Y3GaAl3N7 (Cm)

This crystal was derived from In3GaAl3N7 (Cm; itself made from AlN by substitution) by replacing In by Y.

The geometry is from HSE06 (VASP, 520 eV cutoff) under symmetry constraints. Single-point runs followed with mBJ (VASP). Values from r2SCAN (VASP) and the machine-learned potential PET-MAD-S 1.6 follow a separate relaxation.

Computing times, on virtual CPUs of a shared Intel Xeon server
Method | k-points | One run
HSE06 (VASP) | 5×5×2 | 44 min on 16 CPUs
r2SCAN (VASP) | 8×8×3 | 3.6 min on 4 CPUs
mBJ (VASP) | 8×8×3 | 5.7 min on 2 CPUs
HSE12s (VASP) | 4×4×2 | 14 min on 16 CPUs
PET-MAD-S 1.6 | n/a | under 1 s on 1 CPU
One run is the wall time to compute the 14-atom cell from scratch, at fixed geometry with those k-points, plus any analysis of its bands, orbitals and charges, which differs between methods. Semilocal runs correct the energies, forces and stresses of HSE06 (VASP) for a coarse k-mesh, and a single run's time leaves them out.

The HSE06 k-mesh is coarse, which can put its gap about 0.05 eV off.

Property | HSE06 | r2SCAN | PET-MAD-S 1.6 | mBJ
Band gap (eV) | 3.27 | 2.50 | n/a | 3.38
Formation energy (eV/atom) | −1.249 | −1.371 | −1.362 | n/a
Volume per atom (Å³) | 13.43 | 13.50 | 13.51 | n/a
Bulk modulus (GPa) | n/a | n/a | 148 | n/a
Harmonic-mean electron mass (m_e) | n/a | 0.311 | n/a | 0.417

In HSE06 the gap is indirect.

At 0 K, PET-MAD-S 1.6 finds no imaginary vibration in a supercell of 56 atoms.

The crystal is monoclinic (Cm). Its primitive cell in POSCAR format:
Y3GaAl3N7
1.0
0 -3.3536 0
-7.3003 1.6768 -0.1125
2.9573 0 -7.6324
N Al Ga Y
7 3 1 3
Direct
0.1628 0.3257 0.1481
0.8521 0.7043 0.3314
0.5549 0.1097 0.4217
0.2946 0.5893 0.6379
0.9881 0.9762 0.7441
0.7297 0.4593 0.8974
0.4087 0.8174 0.0582
0.7278 0.4556 0.1295
0.4163 0.8326 0.2925
0.2892 0.5783 0.8706
0.856 0.712 0.583
0.9944 0.9888 0.0165
0.1525 0.305 0.4118
0.5729 0.1459 0.7073

Y has 4 N at 2.17 to 2.32 Å; Al has 4 N at 1.88 to 2.00 Å; Ga has 4 N at 1.92 to 2.04 Å.